Relaxed structures: ZrTaIr2Si2

Films of ZrTaIr2Si2 with (100) faces were cut to different thicknesses. Each has the bulk's composition, and bare surfaces. Indices refer to the conventional cell of the ordered crystal (Pmn21). The in-plane lattice was held at the bulk's, and all atoms relaxed.

The (100) surface of ZrTaIr2Si2 (Pmn21), 3.9 Å film, relaxed in PBEsol (VASP):
12
Lattice="6.4396 0 0 0 7.3241 0 0 0 14.9263" pbc="T T F"
Si 2.579 5.873 6.139
Zr 5.097 1.652 6.332
Si 6.046 4.493 6.301
Ir 0.4 6.86 6.497
Ta 1.562 2.649 6.955
Ir 3.686 4.107 7.253
Ir 2.754 0.445 7.674
Ta 4.878 6.311 7.972
Ir 6.039 3.198 8.429
Si 0.394 0.831 8.626
Zr 1.343 5.314 8.594
Si 3.861 2.211 8.787

The (100) surface of ZrTaIr2Si2 (Pmn21), 5.8 Å film, relaxed in PBEsol (VASP):
18
Lattice="6.4396 0 0 0 7.3241 0 0 0 16.8527" pbc="T T F"
Si 3.038 6.338 6.343
Si 6.248 4.643 6.369
Ir 3.874 4.094 6.546
Ir 0.707 6.926 6.515
Zr 4.692 1.22 6.555
Ta 1.483 2.492 6.809
Ir 2.651 0.551 8.426
Si 0.149 0.714 8.426
Si 3.451 2.85 8.426
Ir 5.858 3.075 8.426
Zr 1.662 5.062 8.426
Ta 4.852 5.901 8.426
Ta 1.483 2.492 10.044
Zr 4.692 1.22 10.298
Ir 3.874 4.094 10.307
Ir 0.707 6.926 10.338
Si 6.248 4.643 10.484
Si 3.038 6.338 10.51

The (100) surface of ZrTaIr2Si2 (Pmn21), 7.7 Å film, relaxed in PBEsol (VASP):
24
Lattice="6.4396 0 0 0 7.3241 0 0 0 18.779" pbc="T T F"
Si 5.872 5.016 6.241
Si 3.029 6.236 6.316
Zr 4.781 1.178 6.577
Ir 3.758 3.999 6.553
Ir 0.737 6.924 6.556
Ta 1.616 2.325 6.787
Ir 6.002 3.135 8.041
Ir 2.741 0.543 8.256
Zr 1.681 5.014 8.444
Si 3.509 2.873 8.534
Si 0.256 0.693 8.563
Ta 4.913 6.009 8.551
Ta 1.526 2.347 10.228
Si 6.183 4.355 10.216
Si 2.931 6.535 10.245
Zr 4.759 1.352 10.335
Ir 3.698 4.205 10.523
Ir 0.438 6.797 10.738
Ta 4.823 5.987 11.992
Ir 2.682 0.337 12.226
Ir 5.702 3.262 12.223
Zr 1.658 4.84 12.202
Si 0.567 1.354 12.538
Si 3.411 2.574 12.463
